Relaxed structures: InGaAl2N4

Films of InGaAl2N4 with (010) faces were cut to different thicknesses. Each has the bulk's composition, and bare surfaces. Indices refer to the conventional cell of the ordered crystal (C2/m). On the hexagonal axes of the simpler crystal in which Ga and In aren't told apart, (010) is of the type {11-20}. The in-plane lattice was held at the bulk's, and all atoms relaxed.

InGaAl2N4 (C2/m), relaxed in r2SCAN+D4:
{"group": "C2/m", "cell": {"a": 9.981, "b": 2.989, "c": 5.216, "beta": 99.92}, "sites": [["Al", "4i", 0.2472, 0.5, 0.2435], ["Ga", "2a", 0, 0, 0], ["In", "2d", 0, 0.5, 0.5], ["N", "4i", 0.1322, 0.5, 0.8882], ["N", "4i", 0.1391, 0, 0.3653]]}

The (010) surface of InGaAl2N4 (C2/m), 4.5 Å film, relaxed in r2SCAN:
24
Lattice="5.2303 0.0022 0 -1.7262 9.8554 0 0 0 16.0006" pbc="T T F"
In 2.615 0.001 6.302
Ga -0.863 4.928 6.534
N 4.458 1.314 6.617
N 2.584 3.514 6.551
N 0.92 6.344 6.551
N -0.954 8.544 6.617
Al 0.847 2.451 6.688
Al 2.657 7.407 6.688
Ga 0 0 8
N 1.741 1.343 8
Al 3.475 2.428 8
N -0.12 3.633 8
In 1.752 4.929 8
N 3.624 6.224 8
Al 0.029 7.43 8
N 1.763 8.515 8
Al 0.847 2.451 9.312
Al 2.657 7.407 9.312
N 4.458 1.314 9.383
N 2.584 3.514 9.45
N 0.92 6.344 9.45
N -0.954 8.544 9.383
Ga -0.863 4.928 9.467
In 2.615 0.001 9.699

The (010) surface of InGaAl2N4 (C2/m), 4.5 Å film, relaxed in PBEsol:
24
Lattice="5.2309 0.0002 0 -1.7301 9.8614 0 0 0 16.0006" pbc="T T F"
In 2.615 0 6.299
N 2.592 3.517 6.547
Ga -0.865 4.931 6.532
N 0.908 6.344 6.547
N 4.461 1.316 6.615
N -0.96 8.546 6.615
Al 0.855 2.452 6.679
Al 2.646 7.409 6.679
Ga 0 0 8
N 1.752 1.342 8
Al 3.479 2.427 8
N -0.12 3.635 8
In 1.75 4.931 8
N 3.621 6.227 8
Al 0.022 7.435 8
N 1.749 8.52 8
Al 0.855 2.452 9.321
Al 2.646 7.409 9.321
N 4.461 1.316 9.386
N -0.96 8.546 9.386
N 2.592 3.517 9.454
Ga -0.865 4.931 9.469
N 0.908 6.344 9.454
In 2.615 0 9.702

The (010) surface of InGaAl2N4 (C2/m), 4.5 Å film, relaxed in r2SCAN+D4:
24
Lattice="5.2162 0.0012 0 -1.7233 9.8319 0 0 0 16.0006" pbc="T T F"
In 2.608 0.001 6.301
N 2.581 3.508 6.549
Ga -0.862 4.916 6.534
N 0.912 6.325 6.549
N 4.446 1.309 6.615
N -0.953 8.524 6.615
Al 0.846 2.446 6.688
Al 2.647 7.387 6.688
Ga 0 0 8
N 1.738 1.339 8
Al 3.466 2.421 8
N -0.118 3.624 8
In 1.746 4.917 8
N 3.611 6.209 8
Al 0.027 7.412 8
N 1.755 8.494 8
Al 0.846 2.446 9.313
Al 2.647 7.387 9.313
N 4.446 1.309 9.385
N -0.953 8.524 9.385
N 2.581 3.508 9.452
Ga -0.862 4.916 9.467
N 0.912 6.325 9.452
In 2.608 0.001 9.699

The (010) surface of InGaAl2N4 (C2/m), 6.0 Å film, relaxed in r2SCAN:
32
Lattice="5.2303 0.0022 0 -1.7262 9.8554 0 0 0 17.5009" pbc="T T F"
In 2.615 0.001 6.393
N 2.469 3.479 6.427
N 1.035 6.378 6.427
Ga -0.863 4.928 6.495
N 4.429 1.272 6.681
N -0.925 8.586 6.681
Al 0.813 2.443 6.787
Al 2.691 7.415 6.787
Al 3.415 2.514 7.727
Al 0.09 7.344 7.727
N -0.184 3.669 7.809
In 1.752 4.929 7.839
N 3.688 6.188 7.809
Ga 0 0 7.943
N 1.736 1.34 8.019
N 1.768 8.517 8.019
N 2.631 3.59 9.482
N 0.873 6.268 9.482
Ga -0.863 4.928 9.558
In 2.615 0.001 9.661
N 4.551 1.261 9.692
N -1.047 8.597 9.692
Al 0.953 2.416 9.774
Al 2.551 7.442 9.774
Al 3.554 2.487 10.714
Al -0.05 7.37 10.714
N -0.061 3.658 10.82
N 3.566 6.199 10.82
Ga 0 0 11.006
N 1.898 1.451 11.074
In 1.752 4.929 11.108
N 1.606 8.407 11.074

The (010) surface of InGaAl2N4 (C2/m), 6.0 Å film, relaxed in PBEsol:
32
Lattice="5.2309 0.0002 0 -1.7301 9.8614 0 0 0 17.5009" pbc="T T F"
In 2.615 0 6.357
N 2.528 3.518 6.461
Ga -0.865 4.931 6.548
N 0.973 6.344 6.461
N 4.444 1.288 6.64
N -0.944 8.574 6.64
Al 0.842 2.464 6.765
Al 2.658 7.398 6.765
Al 3.446 2.491 7.764
Al 0.055 7.37 7.764
Ga 0 0 7.888
N -0.158 3.653 7.864
In 1.75 4.931 7.881
N 3.659 6.209 7.864
N 1.752 1.336 7.984
N 1.748 8.525 7.984
N 2.613 3.595 9.517
N 0.887 6.267 9.517
In 2.615 0 9.62
N 4.524 1.278 9.636
Ga -0.865 4.931 9.613
N -1.023 8.583 9.636
Al 0.92 2.439 9.737
Al 2.581 7.422 9.737
Al 3.523 2.467 10.736
Al -0.023 7.395 10.736
N -0.079 3.643 10.861
N 3.579 6.218 10.861
Ga 0 0 10.952
N 1.838 1.413 11.04
N 1.663 8.448 11.04
In 1.75 4.931 11.144

The (010) surface of InGaAl2N4 (C2/m), 6.0 Å film, relaxed in r2SCAN+D4:
32
Lattice="5.2162 0.0012 0 -1.7233 9.8319 0 0 0 17.5009" pbc="T T F"
In 2.608 0.001 6.372
N 2.486 3.488 6.444
N 1.007 6.345 6.444
Ga -0.862 4.916 6.52
N 4.425 1.275 6.664
N -0.932 8.558 6.664
Al 0.822 2.446 6.784
Al 2.671 7.387 6.784
Al 3.418 2.498 7.738
Al 0.075 7.335 7.738
N -0.173 3.654 7.835
N 3.666 6.179 7.835
Ga 0 0 7.923
In 1.746 4.917 7.865
N 1.74 1.335 8.003
N 1.753 8.498 8.003
N 2.615 3.582 9.498
N 0.878 6.251 9.498
In 2.608 0.001 9.635
Ga -0.862 4.916 9.578
N 4.528 1.263 9.666
N -1.035 8.57 9.666
Al 0.936 2.419 9.763
Al 2.556 7.414 9.763
Al 3.533 2.471 10.717
Al -0.04 7.362 10.717
N -0.07 3.643 10.836
N 3.563 6.191 10.836
Ga 0 0 10.981
N 1.869 1.429 11.057
In 1.746 4.917 11.129
N 1.624 8.404 11.057

The (010) surface of InGaAl2N4 (C2/m), 7.5 Å film, relaxed in r2SCAN:
40
Lattice="5.2303 0.0022 0 -1.7262 9.8554 0 0 0 19.0012" pbc="T T F"
In 2.615 0.001 6.299
N 2.623 3.534 6.533
N 0.881 6.323 6.533
N 4.456 1.303 6.637
Ga -0.863 4.928 6.579
N -0.951 8.555 6.637
Al 0.861 2.469 6.736
Al 2.643 7.389 6.736
Ga 0 0 7.918
Al 3.495 2.458 7.924
In 1.752 4.929 7.918
Al 0.009 7.399 7.924
N 1.744 1.361 7.976
N -0.09 3.63 7.968
N 3.595 6.228 7.968
N 1.76 8.497 7.976
In 2.615 0.001 9.501
N 4.455 1.305 9.501
Al 0.864 2.404 9.501
N 2.682 3.568 9.501
Ga -0.863 4.928 9.501
N 0.822 6.29 9.501
Al 2.64 7.454 9.501
N -0.95 8.553 9.501
N 1.744 1.361 11.025
N -0.09 3.63 11.033
N 3.595 6.228 11.033
N 1.76 8.497 11.025
Ga 0 0 11.083
Al 3.495 2.458 11.077
In 1.752 4.929 11.084
Al 0.009 7.399 11.077
Al 0.861 2.469 12.265
Al 2.643 7.389 12.265
N 4.456 1.303 12.364
Ga -0.863 4.928 12.422
N -0.951 8.555 12.364
N 2.623 3.534 12.468
N 0.881 6.323 12.468
In 2.615 0.001 12.703

The (010) surface of InGaAl2N4 (C2/m), 7.5 Å film, relaxed in PBEsol:
40
Lattice="5.2309 0.0002 0 -1.7301 9.8614 0 0 0 19.0012" pbc="T T F"
In 2.615 0 6.302
N 2.627 3.537 6.528
N 0.873 6.325 6.528
N 4.453 1.302 6.632
Ga -0.865 4.931 6.575
N -0.952 8.56 6.632
Al 0.864 2.471 6.721
Al 2.637 7.391 6.721
Ga 0 0 7.917
Al 3.494 2.455 7.928
In 1.75 4.931 7.914
Al 0.006 7.407 7.928
N 1.744 1.361 7.975
N -0.093 3.63 7.971
N 3.593 6.232 7.971
N 1.757 8.501 7.975
In 2.615 0 9.501
N 4.452 1.304 9.501
Al 0.864 2.416 9.501
N 2.678 3.565 9.501
Ga -0.865 4.931 9.501
N 0.823 6.297 9.501
Al 2.637 7.446 9.501
N -0.951 8.557 9.501
N 1.744 1.361 11.026
N -0.093 3.63 11.03
N 3.593 6.232 11.03
N 1.757 8.501 11.026
Ga 0 0 11.084
Al 3.494 2.455 11.073
In 1.75 4.931 11.087
Al 0.006 7.407 11.073
Al 0.864 2.471 12.28
Al 2.637 7.391 12.28
N 4.453 1.302 12.369
Ga -0.865 4.931 12.426
N -0.952 8.56 12.369
N 2.627 3.537 12.473
N 0.873 6.325 12.473
In 2.615 0 12.699

The (010) surface of InGaAl2N4 (C2/m), 7.5 Å film, relaxed in r2SCAN+D4:
40
Lattice="5.2162 0.0012 0 -1.7233 9.8319 0 0 0 19.0012" pbc="T T F"
In 2.608 0.001 6.302
N 2.618 3.527 6.536
N 0.875 6.306 6.536
N 4.443 1.299 6.64
Ga -0.862 4.916 6.583
N -0.95 8.534 6.64
Al 0.859 2.463 6.739
Al 2.634 7.37 6.739
Ga 0 0 7.924
Al 3.486 2.451 7.93
In 1.746 4.917 7.922
Al 0.007 7.382 7.93
N 1.739 1.357 7.979
N -0.09 3.621 7.974
N 3.583 6.212 7.974
N 1.754 8.476 7.979
In 2.608 0.001 9.501
N 4.442 1.301 9.501
Al 0.863 2.401 9.501
N 2.672 3.558 9.501
Ga -0.862 4.916 9.501
N 0.821 6.276 9.501
Al 2.63 7.432 9.501
N -0.949 8.532 9.501
N 1.739 1.357 11.022
N -0.09 3.621 11.027
N 3.583 6.212 11.027
N 1.754 8.476 11.022
Ga 0 0 11.078
Al 3.486 2.451 11.072
In 1.746 4.917 11.079
Al 0.007 7.382 11.072
Al 0.859 2.463 12.262
Al 2.634 7.37 12.262
N 4.443 1.299 12.362
Ga -0.862 4.916 12.418
N -0.95 8.534 12.362
N 2.618 3.527 12.465
N 0.875 6.306 12.465
In 2.608 0.001 12.699
